Relaxed structures from a DFT study of interstitial C in ZrO2 (P21/c)

They can include metastable forms and reference structures, such as a clean host or a free molecule. Learned potentials proposed many of the starting structures, and made any amorphous part.

A periodic cell (CO48Zr24, charge +2), relaxed in r2SCAN:
73
Lattice="6.0144 -5.2253 -5.2696 6.0144 5.2253 -5.2696 3.4302 0 10.5104" pbc="T T T"
O 8.447 0.77 -7.031
Zr 10.168 -0.252 -6.758
Zr 7.352 2.395 -6.377
O 9.049 -1.795 -6.013
O 10.942 1.247 -5.381
O 6.271 -1.291 -5.159
O 11.431 -1.245 -5.159
O 6.238 3.961 -5.134
O 8.085 1.799 -4.392
Zr 9.979 -2.326 -4.155
Zr 9.913 2.676 -4.247
Zr 6.908 0.194 -3.728
Zr 12.144 0.222 -3.744
Zr 6.583 -5.031 -3.639
O 8.644 -0.957 -3.462
O 10.534 1.306 -2.774
O 5.214 -3.853 -2.703
O 5.361 1.344 -2.742
O 5.838 -1.342 -2.532
O 11.026 -1.339 -2.542
O 5.798 3.884 -2.504
O 7.645 -4.346 -1.939
O 2.495 0.946 -1.866
O 7.706 0.852 -1.84
O 12.856 0.898 -1.828
Zr 4.191 -0.184 -1.462
Zr 9.424 -0.228 -1.546
Zr 14.563 -0.222 -1.544
Zr 6.487 -2.792 -1.124
Zr 6.549 2.37 -1.132
O 3.158 -1.941 -0.947
O 8.24 3.532 -0.908
O 8.232 -1.747 -0.842
O 10.074 1.277 -0.154
O 5.017 1.34 -0.111
O 5.421 -1.278 0.117
O 10.553 -1.264 0.087
C 2.954 0.189 0.499
O 2.285 1.323 0.716
O 7.258 -3.49 0.766
O 7.298 1.739 0.786
O 12.372 1.764 0.809
Zr 8.965 -2.378 1.074
Zr 9.008 2.826 1.08
O 2.676 -0.681 1.444
Zr 6.086 0.223 1.503
Zr 11.215 0.22 1.491
O 7.776 -0.885 1.808
O 12.961 -0.868 1.801
O 7.827 4.347 1.806
O 9.601 -3.869 2.504
O 4.468 1.352 2.498
O 9.638 1.353 2.486
O 4.818 -1.348 2.707
O 10.107 -1.346 2.706
O 10.136 3.892 2.747
O 6.798 0.866 3.424
Zr 8.54 -0.202 3.719
Zr 3.416 -0.147 3.784
Zr 5.616 -2.818 4.137
Zr 10.715 -2.791 4.068
Zr 5.648 2.403 4.145
O 7.338 -1.708 4.442
O 7.37 3.474 4.423
O 4.041 1.274 5.141
O 9.203 1.253 5.143
O 9.245 -3.924 5.19
O 4.541 -1.252 5.361
O 6.358 1.752 6.051
Zr 8.091 2.775 6.344
Zr 8.051 -2.32 6.366
Zr 5.179 0.225 6.785
O 6.916 -0.816 7.074

A periodic cell (CO48Zr24, charge +4), relaxed in r2SCAN:
73
Lattice="6.0144 -5.2253 -5.2696 6.0144 5.2253 -5.2696 3.4302 0 10.5104" pbc="T T T"
O 8.413 0.732 -6.985
Zr 10.153 -0.26 -6.752
Zr 7.385 2.425 -6.394
O 9.085 -1.901 -6.104
O 10.976 1.218 -5.36
O 6.25 -1.257 -5.19
O 11.433 -1.285 -5.16
O 6.23 3.971 -5.15
O 8.122 -3.583 -4.42
O 8.076 1.909 -4.371
Zr 9.933 2.692 -4.302
Zr 9.993 -2.319 -4.119
Zr 6.964 0.246 -3.767
Zr 12.148 0.207 -3.735
Zr 6.505 -5.067 -3.62
O 8.704 -0.865 -3.54
O 10.55 1.321 -2.78
O 5.195 -3.866 -2.684
O 5.352 1.294 -2.729
O 5.926 -1.409 -2.599
O 11.041 -1.328 -2.524
O 5.769 3.839 -2.505
O 7.633 -4.47 -1.961
O 7.668 0.812 -1.83
O 12.894 0.922 -1.841
Zr 4.495 -0.346 -1.546
Zr 9.424 -0.21 -1.55
Zr 14.572 -0.232 -1.537
Zr 6.565 -2.881 -1.118
Zr 6.526 2.362 -1.108
O 3.274 -1.989 -1.012
O 2.509 0.57 -1.034
O 8.286 -1.804 -0.876
O 8.237 3.485 -0.936
O 10.072 1.272 -0.164
O 4.92 1.211 -0.084
O 5.518 -1.326 0.062
O 10.552 -1.266 0.104
C 2.556 0.551 0.25
O 7.324 -3.545 0.749
O 7.239 1.746 0.798
O 12.335 1.803 0.816
O 2.784 -0.445 1.021
Zr 8.984 -2.38 1.082
Zr 8.973 2.796 1.066
Zr 6.057 0.206 1.529
Zr 11.212 0.22 1.493
O 7.756 -0.897 1.8
O 12.986 -0.814 1.776
O 7.859 4.351 1.814
O 4.45 1.377 2.529
O 9.629 1.374 2.486
O 9.836 -3.876 2.564
O 4.758 -1.331 2.643
O 10.072 -1.305 2.702
O 10.183 3.905 2.729
O 6.762 0.868 3.444
Zr 8.51 -0.147 3.705
Zr 3.413 -0.146 3.771
Zr 5.612 -2.83 4.109
Zr 10.646 -2.642 4.132
Zr 5.628 2.423 4.175
O 7.364 3.462 4.438
O 7.314 -1.681 4.454
O 9.224 1.281 5.144
O 9.187 -3.907 5.197
O 4.043 1.243 5.152
O 4.526 -1.265 5.323
O 6.321 1.752 6.163
Zr 8.019 -2.343 6.333
Zr 8.07 2.759 6.343
Zr 5.149 0.125 6.699
O 6.937 -0.751 7.133

A periodic cell (CO48Zr24), relaxed in r2SCAN:
73
Lattice="6.0144 -5.2253 -5.2696 6.0144 5.2253 -5.2696 3.4302 0 10.5104" pbc="T T T"
O 8.596 0.991 -7.141
Zr 10.276 -0.138 -6.696
Zr 7.358 2.414 -6.351
O 8.856 -1.601 -5.879
O 11.035 1.348 -5.391
O 6.186 -1.321 -5.155
O 11.505 -1.349 -5.209
O 6.227 3.978 -5.154
C 8.838 -0.49 -4.918
O 8.149 -3.552 -4.495
O 7.995 1.973 -4.349
Zr 9.971 -2.52 -4.186
Zr 9.825 2.847 -4.173
Zr 6.935 0.22 -3.825
Zr 12.065 0.211 -3.791
O 8.585 -1.042 -3.548
O 10.468 1.309 -2.79
O 5.335 1.367 -2.759
O 5.363 -3.877 -2.739
O 10.965 -1.354 -2.568
O 5.828 -1.329 -2.535
O 5.86 3.899 -2.517
O 7.71 0.811 -1.881
O 12.818 0.871 -1.89
O 7.706 -4.348 -1.822
O 2.56 0.949 -1.85
Zr 14.531 -0.247 -1.565
Zr 4.274 -0.22 -1.548
Zr 9.453 -0.205 -1.516
Zr 6.54 2.379 -1.178
Zr 6.534 -2.805 -1.135
O 8.272 -1.734 -0.855
O 8.274 3.444 -0.862
O 3.077 -1.701 -0.809
O 10.08 1.247 -0.142
O 4.94 1.26 -0.141
O 5.428 -1.251 0.092
O 10.584 -1.275 0.101
O 12.428 1.664 0.743
O 7.302 -3.511 0.788
O 7.277 1.693 0.756
Zr 9.001 -2.411 1.079
Zr 8.985 2.807 1.087
Zr 0.922 0.207 1.546
Zr 6.113 0.181 1.504
Zr 11.243 0.202 1.539
O 7.814 -0.904 1.798
O 2.695 -0.814 1.817
O 7.768 4.297 1.801
O 12.897 -0.972 1.943
O 9.625 -3.917 2.493
O 4.543 1.31 2.517
O 9.656 1.316 2.482
O 4.988 -1.368 2.732
O 10.123 -1.379 2.743
O 10.108 3.876 2.741
O 6.857 0.888 3.411
Zr 3.41 -0.232 3.729
Zr 8.559 -0.236 3.724
Zr 5.638 -2.848 4.13
Zr 10.686 -2.908 4.15
Zr 5.654 2.374 4.155
O 7.328 -1.736 4.433
O 7.322 3.525 4.479
O 9.179 -3.976 5.128
O 4.079 1.261 5.134
O 9.206 1.263 5.094
O 4.548 -1.287 5.38
O 6.411 1.699 6.037
Zr 8.091 -2.404 6.363
Zr 8.121 2.853 6.385
Zr 5.209 0.215 6.773
O 6.901 -0.91 7.083

A periodic cell (CO48Zr24, charge +1, atomic moments summing to 0.7 μB), relaxed in r2SCAN:
73
Lattice="6.0144 -5.2253 -5.2696 6.0144 5.2253 -5.2696 3.4302 0 10.5104" pbc="T T T"
O 8.47 0.781 -7.031
Zr 10.214 -0.235 -6.763
Zr 7.315 -2.786 -6.404
Zr 7.361 2.387 -6.356
O 9.064 -1.746 -6.003
O 10.937 1.261 -5.361
O 11.455 -1.239 -5.158
O 6.277 -1.299 -5.125
O 6.215 3.917 -5.126
O 8.341 -3.761 -4.462
O 8.082 1.801 -4.37
Zr 9.899 2.729 -4.208
Zr 9.97 -2.328 -4.147
Zr 6.696 -5.048 -3.684
Zr 6.911 0.197 -3.706
Zr 12.137 0.233 -3.737
O 8.65 -0.939 -3.439
O 10.527 1.322 -2.758
O 5.259 -3.865 -2.72
O 5.364 1.343 -2.732
O 5.831 -1.335 -2.506
O 11.029 -1.324 -2.531
O 5.814 3.885 -2.509
O 7.639 -4.353 -1.87
O 2.541 1.036 -1.918
O 7.705 0.852 -1.817
O 12.861 0.902 -1.822
Zr 9.424 -0.229 -1.532
Zr 14.571 -0.223 -1.536
Zr 4.141 -0.176 -1.42
Zr 6.482 -2.797 -1.117
Zr 6.541 2.378 -1.127
O 3.173 -1.966 -0.916
O 8.263 3.506 -0.907
O 8.234 -1.746 -0.827
O 5.022 1.344 -0.107
O 10.084 1.276 -0.137
O 5.417 -1.269 0.139
O 10.557 -1.266 0.105
C 2.805 0.189 0.467
O 7.251 -3.474 0.793
O 7.301 1.746 0.798
O 12.391 1.747 0.818
Zr 8.967 -2.381 1.088
Zr 9.009 2.83 1.087
Zr 6.081 0.227 1.511
Zr 11.221 0.221 1.513
O 2.711 -0.65 1.593
O 7.788 -0.877 1.816
O 12.945 -0.896 1.818
O 7.835 4.36 1.802
O 9.612 -3.869 2.511
O 4.504 1.368 2.521
O 9.645 1.358 2.501
O 4.888 -1.343 2.735
O 10.112 -1.344 2.733
O 10.149 3.898 2.765
O 6.823 0.878 3.423
Zr 8.541 -0.207 3.733
Zr 3.408 -0.154 3.76
Zr 5.65 2.399 4.148
Zr 5.628 -2.815 4.154
O 7.359 3.491 4.43
O 7.352 -1.709 4.467
O 4.039 1.276 5.143
O 9.261 -3.949 5.173
O 9.211 1.238 5.151
O 4.546 -1.251 5.372
O 6.383 1.716 6.016
Zr 8.07 -2.332 6.399
Zr 8.091 2.774 6.359
Zr 5.183 0.236 6.785
O 6.898 -0.846 7.11

A periodic cell (CO48Zr24, charge +3, atomic moments summing to 0.7 μB), relaxed in r2SCAN:
73
Lattice="6.0144 -5.2253 -5.2696 6.0144 5.2253 -5.2696 3.4302 0 10.5104" pbc="T T T"
O 8.432 0.741 -6.994
Zr 10.188 -0.247 -6.774
Zr 7.377 2.413 -6.385
O 9.106 -1.891 -6.135
O 10.96 1.239 -5.361
O 6.266 -1.277 -5.183
O 11.444 -1.27 -5.179
O 6.212 3.931 -5.168
O 8.143 -3.502 -4.361
O 8.07 1.892 -4.366
Zr 9.914 2.726 -4.279
Zr 9.983 -2.331 -4.145
Zr 6.956 0.232 -3.759
Zr 6.586 -5.067 -3.668
Zr 12.138 0.215 -3.745
O 8.711 -0.85 -3.546
O 10.542 1.325 -2.776
O 5.214 -3.863 -2.7
O 5.34 1.295 -2.731
O 5.903 -1.389 -2.584
O 11.038 -1.329 -2.535
O 5.781 3.827 -2.527
O 7.62 -4.473 -1.907
O 7.663 0.805 -1.824
O 12.889 0.911 -1.841
Zr 9.423 -0.216 -1.558
Zr 4.441 -0.312 -1.519
Zr 14.579 -0.235 -1.548
Zr 6.548 -2.872 -1.129
Zr 6.524 2.368 -1.126
O 3.246 -1.966 -0.974
O 2.477 0.57 -1.008
O 8.26 3.462 -0.964
O 8.287 -1.809 -0.885
O 10.074 1.266 -0.162
O 4.948 1.234 -0.097
O 5.503 -1.305 0.06
O 10.553 -1.268 0.1
C 2.382 0.511 0.319
O 7.302 -3.516 0.765
O 7.246 1.759 0.8
O 12.336 1.806 0.825
Zr 8.988 -2.387 1.077
Zr 8.977 2.799 1.057
O 2.832 -0.44 1.156
Zr 6.063 0.213 1.52
Zr 11.214 0.22 1.499
O 7.773 -0.887 1.788
O 12.982 -0.819 1.763
O 7.863 4.367 1.787
O 9.83 -3.882 2.548
O 4.477 1.385 2.524
O 9.626 1.367 2.486
O 4.81 -1.338 2.658
O 10.085 -1.323 2.709
O 10.178 3.888 2.716
O 6.774 0.861 3.445
Zr 8.519 -0.17 3.705
Zr 3.406 -0.148 3.731
Zr 5.618 -2.83 4.112
Zr 10.679 -2.679 4.141
Zr 5.63 2.416 4.166
O 7.36 3.459 4.422
O 7.322 -1.689 4.457
O 4.032 1.237 5.135
O 9.217 1.257 5.144
O 9.17 -3.917 5.173
O 4.531 -1.261 5.315
O 6.315 1.751 6.158
Zr 8.072 2.763 6.343
Zr 8.04 -2.354 6.35
Zr 5.149 0.124 6.698
O 6.927 -0.759 7.136

A periodic cell (CO48Zr24, charge +4), relaxed in r2SCAN:
73
Lattice="6.0144 -5.2253 -5.2696 6.0144 5.2253 -5.2696 3.4302 0 10.5104" pbc="T T T"
C 9.361 1.931 -7.604
O 8.623 0.898 -7.001
Zr 10.361 -0.387 -6.694
Zr 7.329 -2.866 -6.37
O 9.086 -1.805 -6.132
O 10.902 1.171 -5.294
O 6.298 -1.212 -5.239
O 6.206 3.949 -5.197
O 11.437 -1.344 -5.128
O 8.042 1.844 -4.543
O 8.047 -3.443 -4.445
Zr 9.84 2.701 -4.162
Zr 9.805 -2.426 -4.15
Zr 6.957 0.251 -3.751
Zr 12.05 0.171 -3.701
O 8.684 -0.822 -3.494
O 5.351 1.365 -2.716
O 10.452 1.361 -2.726
O 5.903 -1.336 -2.589
O 4.74 -3.641 -2.491
O 10.948 -1.353 -2.511
O 5.821 3.902 -2.546
O 7.442 -4.385 -1.895
O 7.709 0.9 -1.862
O 2.446 0.695 -1.708
O 12.737 0.871 -1.726
Zr 4.296 -0.13 -1.64
O 3.19 -2.191 -1.5
Zr 9.391 -0.226 -1.53
Zr 14.476 -0.173 -1.546
Zr 6.521 2.374 -1.093
Zr 6.458 -2.786 -1.021
O 8.171 -1.736 -0.82
O 8.238 3.492 -0.846
O 4.925 1.253 -0.122
O 10.219 1.293 -0.058
O 5.21 -1.305 0.037
O 10.484 -1.276 0.092
O 7.179 -3.467 0.846
O 7.281 1.688 0.793
Zr 8.935 -2.429 1.107
Zr 8.974 2.833 1.081
Zr 0.978 0.139 1.459
Zr 11.121 0.081 1.527
Zr 6.007 0.215 1.5
O 2.659 -0.853 1.628
O 12.293 2.048 1.609
O 7.716 -0.914 1.824
O 12.94 -0.783 1.791
O 7.77 4.366 1.808
O 4.421 1.331 2.507
O 9.612 -3.876 2.551
O 9.609 1.301 2.562
O 4.875 -1.34 2.702
O 10.104 -1.332 2.703
O 10.056 3.879 2.705
O 6.727 0.839 3.444
Zr 3.324 -0.168 3.717
Zr 8.453 -0.223 3.694
Zr 5.526 -2.731 4.064
Zr 5.585 2.394 4.156
Zr 10.489 2.435 4.157
O 7.339 3.446 4.426
O 7.308 -1.813 4.471
O 3.967 1.25 5.137
O 9.14 -3.935 5.237
O 9.094 1.264 5.162
O 4.538 -1.255 5.342
O 6.235 1.854 6.15
Zr 8.226 -2.226 6.279
Zr 8.009 2.833 6.36
Zr 5.178 0.193 6.776
O 7.073 -0.618 6.887

A periodic cell (CO48Zr24), relaxed in r2SCAN:
73
Lattice="6.0144 -5.2253 -5.2696 6.0144 5.2253 -5.2696 3.4302 0 10.5104" pbc="T T T"
O 8.537 0.923 -7.122
Zr 10.292 -0.184 -6.859
Zr 7.308 -2.751 -6.366
O 9.12 -1.794 -6.194
O 10.92 1.314 -5.443
O 6.262 -1.254 -5.205
O 11.415 -1.212 -5.204
O 6.174 3.9 -5.19
O 8.129 1.727 -4.551
O 8.008 -3.247 -4.395
Zr 9.84 -2.382 -4.214
Zr 9.88 2.809 -4.176
Zr 6.956 0.233 -3.78
Zr 12.087 0.224 -3.788
O 8.72 -0.786 -3.522
O 5.346 -3.886 -2.789
O 5.377 1.373 -2.782
O 10.519 1.357 -2.795
O 5.923 -1.361 -2.573
O 10.985 -1.354 -2.554
O 5.823 3.9 -2.559
O 7.728 -4.35 -1.909
O 7.699 0.912 -1.867
O 12.833 0.883 -1.86
O 2.405 0.658 -1.651
Zr 9.411 -0.213 -1.571
Zr 14.552 -0.218 -1.561
Zr 4.402 -0.131 -1.553
Zr 6.522 -2.866 -1.197
Zr 6.533 2.459 -1.151
O 8.238 -1.734 -0.871
O 2.841 -1.557 -0.843
O 8.223 3.546 -0.765
C 2.585 -0.185 -0.381
O 10.077 1.278 -0.161
O 5.023 1.369 -0.152
O 5.389 -1.27 0.072
O 10.549 -1.264 0.079
O 7.264 -3.51 0.744
O 7.284 1.732 0.792
O 12.396 1.757 0.782
Zr 8.983 -2.398 1.058
Zr 8.969 2.838 1.08
Zr 1.067 0.172 1.382
Zr 6.057 0.232 1.474
Zr 11.207 0.236 1.479
O 7.77 -0.897 1.775
O 12.927 -0.844 1.759
O 7.78 4.352 1.804
O 2.591 -1.093 1.95
O 9.686 -3.873 2.471
O 4.463 1.334 2.45
O 9.603 1.322 2.476
O 4.994 -1.341 2.713
O 10.106 -1.325 2.702
O 10.094 3.86 2.698
O 6.783 0.87 3.418
Zr 3.415 -0.225 3.712
Zr 8.502 -0.232 3.686
Zr 5.646 -2.832 4.131
Zr 10.663 2.336 4.1
Zr 5.612 2.4 4.13
O 7.367 -1.75 4.421
O 7.319 3.485 4.417
O 9.201 -3.953 5.076
O 9.162 1.244 5.113
O 4.056 1.266 5.114
O 4.564 -1.266 5.351
O 6.348 1.743 6.12
Zr 8.143 -2.407 6.351
Zr 8.087 2.856 6.351
Zr 5.203 0.168 6.745
O 6.971 -0.859 7.068

A periodic cell (CO96Zr48, charge +2), relaxed in r2SCAN:
145
Lattice="-4.2916 10.4506 -5.2504 -4.2916 -10.4506 -5.2504 -6.8758 0 10.5295" pbc="T T T"
Zr -8.012 0.193 -8.873
O -8.8 -1.337 -7.735
O -6.955 0.871 -7.165
O -6.935 -4.369 -7.049
Zr -10.435 -0.236 -6.701
Zr -8.112 -2.846 -6.33
Zr -8.122 2.411 -6.321
O -6.377 -1.711 -6.155
O -6.382 3.475 -6.053
O -4.535 -3.961 -5.384
O -4.54 1.263 -5.362
O -4.531 6.479 -5.353
O -4.478 -9.149 -5.309
O -9.69 1.256 -5.344
O -9.219 -1.281 -5.119
O -7.352 -3.471 -4.446
O -7.346 1.717 -4.449
O -7.376 6.95 -4.435
Zr -5.675 -7.565 -4.15
Zr -5.62 -2.396 -4.157
Zr -5.67 8.011 -4.157
Zr -10.788 -2.378 -4.096
Zr -5.634 2.84 -4.131
Zr -8.56 -4.988 -3.72
Zr -3.385 -5.019 -3.728
Zr -8.555 0.2 -3.708
Zr -3.38 0.21 -3.71
Zr -8.56 5.426 -3.706
Zr -3.396 5.44 -3.724
O -6.797 -0.877 -3.457
O -6.814 -6.059 -3.448
O -11.967 -0.844 -3.425
O -6.817 4.352 -3.43
O -4.957 -3.883 -2.752
O -5.076 -9.074 -2.693
O -10.127 -3.881 -2.715
O -10.112 1.34 -2.719
O -4.95 1.347 -2.736
O -4.964 6.578 -2.725
O -4.487 -6.574 -2.509
O -4.474 -1.352 -2.516
O -9.628 -1.339 -2.486
O -9.638 3.878 -2.492
O -4.477 3.892 -2.511
O -12.959 0.943 -1.857
O -2.626 -4.372 -1.819
O -7.786 -4.344 -1.806
O -7.76 0.869 -1.814
O -2.627 0.87 -1.794
O -7.798 6.093 -1.791
Zr -6.065 -5.444 -1.514
Zr -11.26 -0.19 -1.453
Zr -6.041 -0.226 -1.524
Zr -6.055 5.015 -1.508
Zr -8.954 -2.81 -1.107
Zr -3.828 -2.844 -1.114
Zr -8.921 2.391 -1.118
Zr -3.827 2.397 -1.1
Zr -8.995 7.603 -1.084
O -12.309 -1.93 -0.918
O -7.242 -6.969 -0.811
O -2.086 -1.765 -0.827
O -7.225 -1.743 -0.811
O -7.211 3.485 -0.804
O -2.077 3.482 -0.827
O -7.271 8.691 -0.784
O -10.528 -3.978 -0.098
O -5.397 -3.969 -0.109
O -10.445 1.349 -0.097
O -5.384 1.262 -0.111
O -10.561 6.489 -0.095
O -5.402 6.496 -0.094
O -10.069 -6.5 0.122
O -4.911 -6.509 0.126
O -10.046 -1.272 0.146
O -4.899 -1.279 0.119
O -10.036 3.989 0.135
O -4.89 3.963 0.119
C -12.504 0.186 0.525
O -13.166 1.324 0.737
O -8.225 -8.712 0.812
O -8.215 -3.492 0.829
O -8.181 1.736 0.839
O -3.072 1.749 0.827
O -13.403 -3.397 0.909
O -8.234 6.989 0.86
Zr -11.558 -2.543 1.043
Zr -6.484 -7.648 1.117
Zr -6.479 -2.404 1.108
Zr -6.463 2.83 1.113
Zr -11.499 2.905 1.129
Zr -9.363 -5.03 1.531
O -12.787 -0.678 1.473
Zr -9.368 0.22 1.528
Zr -4.255 0.211 1.525
Zr -9.375 5.473 1.556
O -7.679 -0.892 1.829
O -2.492 -0.855 1.814
O -7.656 4.361 1.817
O -7.678 -6.137 1.851
O -12.856 4.24 1.854
O -10.952 -3.923 2.517
O -5.845 -3.898 2.528
O -11 1.347 2.52
O -5.831 1.337 2.521
O -10.987 6.561 2.535
O -10.499 -6.582 2.739
O -10.652 -1.359 2.735
O -5.346 -1.359 2.748
O -5.332 3.882 2.743
O -10.474 3.885 2.753
O -10.494 9.106 2.776
O -8.657 -4.37 3.466
O -8.683 0.838 3.466
O -3.537 0.846 3.467
O -8.688 6.028 3.508
Zr -6.926 -5.45 3.746
Zr -12.081 -5.438 3.743
Zr -6.919 -0.227 3.742
Zr -6.915 4.988 3.726
Zr -12.052 -0.161 3.813
Zr -12.071 4.995 3.76
Zr -9.873 -8.012 4.092
Zr -9.842 -2.835 4.161
Zr -9.82 2.394 4.176
Zr -4.69 2.397 4.16
Zr -9.832 7.612 4.163
O -8.089 3.45 4.432
O -8.125 -6.988 4.526
O -8.128 -1.744 4.451
O -6.27 1.263 5.151
O -10.906 -6.51 5.387
O -10.93 -1.261 5.388
O -5.797 -1.278 5.376
O -10.928 3.946 5.387
O -10.955 9.19 5.41
O -9.084 -3.507 6.081
O -9.096 1.742 6.092
Zr -7.356 -2.407 6.372
Zr -7.361 2.824 6.355
Zr -5.116 0.216 6.771
O -8.53 -0.881 7.097
O -8.522 4.379 7.057
O -6.718 1.345 7.785
Zr -7.787 -0.229 9.002

A periodic cell (CO96Zr48, charge +4), relaxed in r2SCAN:
145
Lattice="-4.2916 10.4506 -5.2504 -4.2916 -10.4506 -5.2504 -6.8758 0 10.5295" pbc="T T T"
Zr -8.082 0.166 -8.821
O -8.831 -1.355 -7.718
O -6.975 0.792 -7.16
O -6.964 -4.365 -7.054
Zr -10.465 -0.238 -6.676
Zr -8.128 -2.843 -6.313
Zr -8.114 2.405 -6.315
O -6.378 -1.724 -6.161
O -6.363 3.452 -6.081
O -4.55 -3.959 -5.376
O -4.516 6.485 -5.352
O -4.52 -9.154 -5.295
O -9.687 1.246 -5.321
O -4.519 1.261 -5.329
O -9.238 -1.286 -5.119
O -7.325 1.71 -4.457
O -7.367 -3.475 -4.43
O -7.39 6.948 -4.422
Zr -5.705 -7.586 -4.15
Zr -5.62 -2.408 -4.158
Zr -5.687 7.996 -4.153
Zr -10.797 -2.424 -4.116
Zr -5.616 2.841 -4.128
Zr -8.567 -5.02 -3.719
Zr -3.393 -5.002 -3.707
Zr -8.508 0.198 -3.743
Zr -3.368 0.206 -3.693
Zr -8.561 5.402 -3.709
Zr -3.406 5.454 -3.728
O -6.774 -0.865 -3.473
O -6.815 -6.073 -3.442
O -11.954 -0.791 -3.362
O -6.815 4.341 -3.436
O -5.108 -9.077 -2.666
O -10.128 -3.907 -2.704
O -4.967 -3.889 -2.738
O -10.127 1.283 -2.695
O -4.942 1.344 -2.72
O -4.983 6.572 -2.719
O -4.475 -6.591 -2.522
O -9.55 -1.411 -2.533
O -4.464 -1.355 -2.515
O -9.646 3.834 -2.496
O -4.472 3.893 -2.514
O -7.787 -4.413 -1.791
O -2.634 -4.375 -1.809
O -7.796 0.833 -1.8
O -2.596 0.879 -1.79
O -7.812 6.068 -1.779
Zr -6.052 -5.479 -1.504
Zr -10.982 -0.344 -1.527
Zr -6.041 -0.23 -1.52
Zr -6.064 4.999 -1.511
Zr -8.896 -2.889 -1.091
Zr -3.841 -2.846 -1.104
Zr -8.944 2.372 -1.089
Zr -3.834 2.393 -1.099
Zr -9.009 7.574 -1.097
O -12.213 -1.963 -0.968
O -12.966 0.581 -0.987
O -7.242 -7.019 -0.791
O -7.198 -1.783 -0.829
O -2.084 -1.771 -0.83
O -12.389 3.37 -0.801
O -7.232 3.452 -0.815
O -2.076 3.482 -0.832
O -7.299 8.683 -0.759
O -10.526 -3.993 -0.076
O -5.4 -3.992 -0.102
O -10.558 1.23 -0.063
O -5.402 1.253 -0.104
O -10.567 6.473 -0.091
O -5.427 6.492 -0.079
O -10.066 -6.513 0.14
O -4.906 -6.536 0.121
O -9.98 -1.302 0.106
O -4.899 -1.283 0.122
O -10.049 3.965 0.135
O -4.913 3.951 0.116
C -12.911 0.566 0.295
O -8.205 -3.51 0.837
O -3.099 1.751 0.842
O -8.27 -8.725 0.943
O -13.417 -3.309 0.933
O -13.343 1.659 0.888
O -8.248 1.748 0.855
O -8.262 7.008 0.889
Zr -11.562 -2.526 1.003
Zr -6.504 -7.669 1.13
Zr -6.472 -2.417 1.111
O -12.698 -0.429 1.069
Zr -6.483 2.813 1.117
Zr -11.493 2.928 1.177
Zr -9.372 -5.03 1.546
Zr -4.271 0.201 1.536
Zr -9.402 0.212 1.557
Zr -9.381 5.461 1.567
O -7.671 -6.122 1.839
O -7.699 -0.9 1.816
O -2.493 -0.843 1.824
O -12.821 4.31 1.816
O -7.656 4.366 1.818
O -10.96 -3.889 2.516
O -5.851 -3.926 2.53
O -5.855 1.323 2.526
O -10.984 6.577 2.546
O -11.018 1.381 2.56
O -10.54 -6.545 2.747
O -5.36 -1.382 2.741
O -10.733 -1.326 2.686
O -10.462 3.9 2.773
O -5.341 3.854 2.752
O -10.447 9.117 2.774
O -8.678 -4.4 3.493
O -8.71 0.817 3.479
O -3.581 0.818 3.517
O -8.701 6.004 3.539
Zr -6.929 -5.458 3.735
Zr -12.125 -5.394 3.729
Zr -6.945 -0.241 3.718
Zr -6.92 4.978 3.736
Zr -12.048 -0.138 3.847
Zr -12.068 5.011 3.77
Zr -9.946 -7.865 4.17
Zr -9.866 -2.833 4.155
Zr -9.815 2.401 4.201
Zr -4.71 2.395 4.184
Zr -9.802 7.624 4.16
O -8.141 -1.765 4.436
O -8.063 3.416 4.443
O -6.284 1.233 5.16
O -10.918 -6.495 5.377
O -10.923 -1.261 5.383
O -5.814 -1.298 5.352
O -10.925 3.952 5.393
O -10.96 9.192 5.42
O -9.116 -3.479 6.09
O -9.068 1.743 6.12
Zr -7.384 -2.435 6.369
Zr -7.347 2.821 6.367
Zr -5.16 0.114 6.688
O -8.52 4.407 7.027
O -8.482 -0.854 7.096
O -6.477 1.339 7.852
Zr -7.779 -0.241 9.025
